Relaxed structures: RbOs2O6

A uniaxial stress strained RbOs2O6 along [001]. Positive strain is tensile. The atoms and the rest of the lattice relaxed, so that the only stress is the imposed one.

RbOs2O6 (Fd-3m), -3% uniaxial strain along [001], relaxed in PBEsol (VASP):
{"group": "I4_1/amd", "origin": 2, "cell": {"a": 7.239, "c": 9.842}, "sites": [["O", "8e", 0, 0.25, 0.1844], ["O", "16g", 0.1913, 0.0587, 0.375], ["Os", "8d", 0, 0, 0.5], ["Rb", "4a", 0, 0.25, 0.875]]}

RbOs2O6 (Fd-3m), -1.5% uniaxial strain along [001], relaxed in PBEsol (VASP):
{"group": "I4_1/amd", "origin": 2, "cell": {"a": 7.206, "c": 9.994}, "sites": [["O", "8e", 0, 0.25, 0.1844], ["O", "16g", 0.1908, 0.0592, 0.375], ["Os", "8d", 0, 0, 0.5], ["Rb", "4a", 0, 0.25, 0.875]]}

RbOs2O6 (Fd-3m), +1.5% uniaxial strain along [001], relaxed in PBEsol (VASP):
{"group": "I4_1/amd", "origin": 2, "cell": {"a": 7.144, "c": 10.299}, "sites": [["O", "8e", 0, 0.25, 0.185], ["O", "16g", 0.1899, 0.0601, 0.375], ["Os", "8d", 0, 0, 0.5], ["Rb", "4a", 0, 0.25, 0.875]]}

RbOs2O6 (Fd-3m), +3% uniaxial strain along [001], relaxed in PBEsol (VASP):
{"group": "I4_1/amd", "origin": 2, "cell": {"a": 7.116, "c": 10.451}, "sites": [["O", "8e", 0, 0.25, 0.1857], ["O", "16g", 0.1895, 0.0605, 0.375], ["Os", "8d", 0, 0, 0.5], ["Rb", "4a", 0, 0.25, 0.875]]}

RbOs2O6 (Fd-3m), +3% uniaxial strain along [001], other dimensions held, relaxed in PBEsol (VASP):
{"group": "I4_1/amd", "origin": 2, "cell": {"a": 7.175, "c": 10.451}, "sites": [["O", "8e", 0, 0.25, 0.1869], ["O", "16g", 0.1886, 0.0614, 0.375], ["Os", "8d", 0, 0, 0.5], ["Rb", "4a", 0, 0.25, 0.875]]}
